Crystal record: YSc4Al2N7 (Cm)

The starting structure is that of ScN (Fm-3m), with 1/7 of the Sc replaced by Y and 2/7 of the Sc replaced by Al in one ordered arrangement.

How was it computed?
Structure relaxed by r2SCAN in the program VASP. Relaxed separately: PBEsol (VASP) and the machine-learned potential PET-OMat-S.

Computing times, on virtual CPUs of a shared server
Method | k-points | One run
r2SCAN (VASP) | 9×9×3 | not given
r2SCAN (GPAW) | 9×9×3 | 31 min on 8 CPUs
PBEsol (VASP) | 9×9×3 | not given
PET-OMat-S | n/a | under 1 s on 1 CPU
One run is the wall time to compute the 14-atom cell from scratch, at fixed geometry with those k-points, plus any analysis of its bands, orbitals and charges, which differs between methods.

In r2SCAN, the valence edge lies off the points of symmetry and was only roughly located, which at times puts the hole mass 10% or more off.

Where are the atoms?
Monoclinic, Cm (No. 8), with a = 10.658 Å, b = 3.197 Å, c = 9.336 Å, β = 94.0°
N 2a (0.8186, 0, 0.656), 2a (0.2053, 0, 0.382), 2a (0.6512, 0, 0.081), 2a (0.0803, 0, 0.762), 2a (0.5044, 0, 0.513), 2a (0.9265, 0, 0.225), 2a (0.3557, 0, 0.920)
Al 2a (0.4270, 0, 0.703), 2a (0.1122, 0, 0.560)
Sc 2a (0.8440, 0, 0.439), 2a (0.2849, 0, 0.143), 2a (0.7214, 0, 0.836), 2a (0.5650, 0, 0.293)
Y 2a (0.0037, 0, 0.988)

Y has 6 N at 2.30 to 2.41 Å; Sc has 6 N at 2.04 to 2.45 Å.

What does the calculation predict?
Property | r2SCAN | PBEsol | PET-OMat-S
Band gap (eV) | 0.85 | 0.17 | n/a
Formation energy (eV/atom) | −1.842 | −1.737 | −1.623
Volume per atom (Å³) | 11.33 | 10.93 | 11.39
Bulk modulus (GPa) | n/a | n/a | 150
Harmonic-mean electron mass (m_e) | 0.405 | n/a | n/a
Harmonic-mean hole mass (m_e) | 0.55 | n/a | n/a

In r2SCAN the gap is indirect; the valence edge is mainly N p; the conduction edge is mainly Sc d.

What is known of its stability?
At 0 K, PET-OMat-S finds no imaginary vibration in a supercell of 56 atoms.